Monoclinic NaLa2InTe4 from first principles

This crystal was built from NaLa2TlTe4 (P2/m) by replacing Tl by In.

How was it computed?
Structure relaxed by HSE06 in our DFT code. Relaxed separately: r2SCAN (our DFT code), the machine-learned potential MACE-MPA-0 and the hybrid B3LYP (our DFT code).

Computing times, on virtual CPUs of a shared AMD EPYC server
Method | k-points | One run
HSE06 (our DFT code) | 3×5×3 | 60 s on 2 CPUs
r2SCAN (our DFT code) | 3×5×3 | 36 s on 1 CPU
B3LYP (our DFT code) | 2×4×2 | 97 s on 1 CPU
G0W0@PBE (VASP) | 2×3×2 | not given
MACE-MPA-0 | n/a | under 1 s on 1 CPU
One run is the wall time to compute the 8-atom cell from scratch, at fixed geometry with those k-points, plus any analysis of its bands, orbitals and charges, which differs between methods. Semilocal runs correct the energies, forces and stresses of B3LYP (our DFT code) for a coarse k-mesh, and a single run's time leaves them out.

Spin-orbit coupling is left out of the properties listed below, though the crystal holds Te. B3LYP is a global hybrid with parameters that were fitted to molecules.

Where are the atoms?
The crystal is monoclinic (P2/m). Its primitive cell in extended XYZ format, in Å:
8
Lattice="8.0158 0 0.0006 0 4.6302 0 -2.6869 0 7.8418" pbc="T T T"
Na 0 0 0
Te -0.015 0 5.735
Te 5.344 0 2.108
Te 1.322 2.315 2.087
Te 4.007 2.315 5.755
La -1.343 2.315 3.921
La 2.664 0 3.921
In 4.008 2.315 0

Na has 6 Te at 3.39 to 3.40 Å; La has 6 Te at 3.23 to 3.24 Å; In has 6 Te at 3.40 Å.

What does the calculation predict?
Property | HSE06 | r2SCAN | MACE-MPA-0 | B3LYP
Band gap (eV) | 0.89 | 0.73 | n/a | 1.87
Formation energy (eV/atom) | −1.422 | −1.450 | −1.261 | n/a
Volume per atom (Å³) | 36.38 | 36.46 | 37.13 | 38.73
Bulk modulus (GPa) | n/a | n/a | 26 | 25
Harmonic-mean hole mass (m_e) | n/a | 0.27 | n/a | n/a
Shear modulus (GPa) | n/a | n/a | 15 | 14
Debye temperature from elasticity (K) | n/a | n/a | 168 | 166

In HSE06 the gap is indirect. Local-orbital PBEsol in the program SIESTA disagrees on the band gap, giving 0.21 eV. PBEsol in our DFT code disagrees on the band gap, giving 0.26 eV. rSCAN in the program GPAW has no result, as it didn't converge within the allowed steps.

What is known of its stability?
At 0 K, HSE06 finds no imaginary vibration at the zone centre.